Relaxed structures: Hg2STe

In Hg2STe, one Hg atom in 18 (next to 1 S and 3 Te) was replaced by Ga, Ag or Cd. All runs used one cell of 36 atoms, in which the atoms and the lattice relaxed.

Ga substituting for Hg (next to 1 S and 3 Te) in Hg2STe (P3m1), 1 in 18, relaxed in PBEsol (VASP):
{"group": "R3m", "cell": {"a": 13.158, "c": 21.468}, "sites": [["Ga", "3a", 0, 0, 0.77], ["Hg", "3a", 0, 0, 0.1004], ["Hg", "3a", 0, 0, 0.4339], ["Hg", "9b", 0.1079, 0.554, 0.2901], ["Hg", "9b", 0.1104, 0.2208, 0.9522], ["Hg", "9b", 0.111, 0.5555, 0.952], ["Hg", "18c", 0.0012, 0.3304, 0.4357], ["S", "3a", 0, 0, 0.3165], ["S", "3a", 0, 0, 0.6623], ["S", "3a", 0, 0, 0.9824], ["S", "18c", 0.0017, 0.334, 0.9838], ["Te", "9b", 0.1061, 0.2123, 0.8171], ["Te", "9b", 0.1098, 0.2195, 0.4909], ["Te", "9b", 0.1108, 0.2216, 0.1536]]}

Ag substituting for Hg (next to 1 S and 3 Te) in Hg2STe (P3m1), 1 in 18, relaxed in PBEsol (VASP):
{"group": "R3m", "cell": {"a": 13.034, "c": 21.744}, "sites": [["Ag", "3a", 0, 0, 0.0958], ["Hg", "3a", 0, 0, 0.4341], ["Hg", "3a", 0, 0, 0.7681], ["Hg", "9b", 0.1091, 0.5546, 0.2871], ["Hg", "9b", 0.1096, 0.5548, 0.9502], ["Hg", "9b", 0.1098, 0.2196, 0.9511], ["Hg", "18c", 0.0006, 0.3377, 0.7697], ["S", "3a", 0, 0, 0.3187], ["S", "3a", 0, 0, 0.6518], ["S", "3a", 0, 0, 0.9843], ["S", "18c", 0.0009, 0.3334, 0.9862], ["Te", "9b", 0.1054, 0.2109, 0.1545], ["Te", "9b", 0.11, 0.555, 0.4879], ["Te", "9b", 0.1108, 0.2216, 0.4897]]}

Cd substituting for Hg (next to 1 S and 3 Te) in Hg2STe (P3m1), 1 in 18, relaxed in PBEsol (VASP):
{"group": "R3m", "cell": {"a": 13.136, "c": 21.633}, "sites": [["Cd", "3a", 0, 0, 0.7673], ["Hg", "3a", 0, 0, 0.1027], ["Hg", "3a", 0, 0, 0.4358], ["Hg", "9b", 0.1105, 0.5552, 0.2851], ["Hg", "9b", 0.1111, 0.2221, 0.952], ["Hg", "9b", 0.1111, 0.2222, 0.2853], ["Hg", "18c", 0.0002, 0.334, 0.4359], ["S", "3a", 0, 0, 0.3186], ["S", "3a", 0, 0, 0.6514], ["S", "3a", 0, 0, 0.9855], ["S", "18c", 0.0001, 0.3335, 0.652], ["Te", "9b", 0.1103, 0.2205, 0.8216], ["Te", "9b", 0.1109, 0.5554, 0.8216], ["Te", "9b", 0.1111, 0.5555, 0.1549]]}
